Relaxed structures: Sn5S8Se2

The S and Se atoms of Sn5S8Se2 were arranged in different patterns on the sites that they share. All patterns used one cell of 15 atoms with 10 of these sites, and the atoms and the lattice relaxed.

Sn5S8Se2 (P3m1), relaxed in LDA (VASP):
{"group": "P3m1", "cell": {"a": 3.673, "c": 28.757}, "sites": [["S", "1a", 0, 0, 0.1483], ["S", "1a", 0, 0, 0.3447], ["S", "1a", 0, 0, 0.9516], ["S", "1c", "2/3", "1/3", 0.0531], ["S", "1c", "2/3", "1/3", 0.2498], ["S", "1c", "2/3", "1/3", 0.4463], ["S", "1c", "2/3", "1/3", 0.6519], ["S", "1c", "2/3", "1/3", 0.857], ["Se", "1a", 0, 0, 0.5445], ["Se", "1a", 0, 0, 0.7497], ["Sn", "1b", "1/3", "2/3", 0.0023], ["Sn", "1b", "1/3", "2/3", 0.199], ["Sn", "1b", "1/3", "2/3", 0.3954], ["Sn", "1b", "1/3", "2/3", 0.6007], ["Sn", "1b", "1/3", "2/3", 0.8059]]}

Sn5S8Se2 (P-3m1), P-3m1 order with 20% unlike pairs, relaxed in LDA (VASP):
{"group": "P-3m1", "cell": {"a": 3.673, "c": 28.75}, "sites": [["S", "2d", "1/3", "2/3", 0.149], ["S", "2d", "1/3", "2/3", 0.5508], ["S", "2d", "1/3", "2/3", 0.7565], ["S", "2d", "1/3", "2/3", 0.9525], ["Se", "2d", "1/3", "2/3", 0.3508], ["Sn", "1b", 0, 0, 0.5], ["Sn", "2c", 0, 0, 0.0983], ["Sn", "2c", 0, 0, 0.2945]]}

Sn5S8Se2 (P-3m1), P-3m1 order with 10% unlike pairs, relaxed in PBE+D3(BJ) (GPAW):
{"group": "P-3m1", "cell": {"a": 3.698, "c": 29.144}, "sites": [["S", "2d", "1/3", "2/3", 0.0502], ["S", "2d", "1/3", "2/3", 0.2469], ["S", "2d", "1/3", "2/3", 0.6572], ["S", "2d", "1/3", "2/3", 0.8535], ["Se", "2d", "1/3", "2/3", 0.4493], ["Sn", "1a", 0, 0, 0], ["Sn", "2c", 0, 0, 0.1967], ["Sn", "2c", 0, 0, 0.3933]]}

Sn5S8Se2 (P-3m1), P-3m1 order with 10% unlike pairs, relaxed in LDA (VASP):
{"group": "P-3m1", "cell": {"a": 3.673, "c": 28.748}, "sites": [["S", "2d", "1/3", "2/3", 0.0507], ["S", "2d", "1/3", "2/3", 0.2475], ["S", "2d", "1/3", "2/3", 0.658], ["S", "2d", "1/3", "2/3", 0.854], ["Se", "2d", "1/3", "2/3", 0.4493], ["Sn", "1a", 0, 0, 0], ["Sn", "2c", 0, 0, 0.1967], ["Sn", "2c", 0, 0, 0.393]]}
